Relaxed structures: GaAl2PAs2

In GaAl2PAs2, one As atom in 8 (next to 4 Al) was replaced by Si, S or Te. All runs used one cell of 24 atoms, in which the atoms and the lattice relaxed.

GaAl2PAs2 (P3m1), relaxed in PBE (VASP):
{"group": "P3m1", "cell": {"a": 4.004, "c": 9.795}, "sites": [["Al", "1b", "1/3", "2/3", 0.3334], ["Al", "1c", "2/3", "1/3", 0.6731], ["As", "1a", 0, 0, 0.2475], ["As", "1b", "1/3", "2/3", 0.5864], ["Ga", "1a", 0, 0, 0.9935], ["P", "1c", "2/3", "1/3", 0.9161]]}

Si substituting for As (next to 4 Al) in GaAl2PAs2 (P3m1), 1 in 8, spin-polarized, relaxed in PBE (VASP):
{"group": "P3m1", "cell": {"a": 7.977, "c": 9.875}, "sites": [["Al", "1a", 0, 0, 0.3351], ["Al", "1c", "2/3", "1/3", 0.673], ["Al", "3d", 0.1644, 0.3287, 0.6762], ["Al", "3d", 0.5005, 0.0009, 0.3336], ["As", "1b", "1/3", "2/3", 0.2485], ["As", "3d", 0.0007, 0.5004, 0.5853], ["As", "3d", 0.3336, 0.1668, 0.2449], ["Ga", "1b", "1/3", "2/3", 0.9968], ["Ga", "3d", 0.3344, 0.1672, 0.9936], ["P", "1c", "2/3", "1/3", 0.9137], ["P", "3d", 0.1673, 0.3347, 0.917], ["Si", "1a", 0, 0, 0.5812]]}

S substituting for As (next to 4 Al) in GaAl2PAs2 (P3m1), 1 in 8, relaxed in PBE (VASP):
{"group": "P3m1", "cell": {"a": 8.005, "c": 9.756}, "sites": [["Al", "1a", 0, 0, 0.3361], ["Al", "1c", "2/3", "1/3", 0.6782], ["Al", "3d", 0.0024, 0.5012, 0.3313], ["Al", "3d", 0.168, 0.336, 0.674], ["As", "1b", "1/3", "2/3", 0.2422], ["As", "3d", 0.3322, 0.1661, 0.2506], ["As", "3d", 0.5012, 0.0024, 0.5852], ["Ga", "1b", "1/3", "2/3", 0.9848], ["Ga", "3d", 0.3326, 0.1663, 0.9934], ["P", "1c", "2/3", "1/3", 0.921], ["P", "3d", 0.165, 0.3299, 0.9154], ["S", "1a", 0, 0, 0.5881]]}

Te substituting for As (next to 4 Al) in GaAl2PAs2 (P3m1), 1 in 8, relaxed in PBE (VASP):
{"group": "P3m1", "cell": {"a": 8.084, "c": 9.866}, "sites": [["Al", "1a", 0, 0, 0.3108], ["Al", "1c", "2/3", "1/3", 0.6768], ["Al", "3d", 0.0018, 0.5009, 0.3317], ["Al", "3d", 0.1804, 0.3609, 0.6826], ["As", "1b", "1/3", "2/3", 0.249], ["As", "3d", 0.3377, 0.1688, 0.2449], ["As", "3d", 0.5018, 0.0036, 0.5849], ["Ga", "1b", "1/3", "2/3", 0.9957], ["Ga", "3d", 0.3356, 0.1678, 0.9899], ["P", "1c", "2/3", "1/3", 0.9164], ["P", "3d", 0.1672, 0.3344, 0.9208], ["Te", "1a", 0, 0, 0.5868]]}
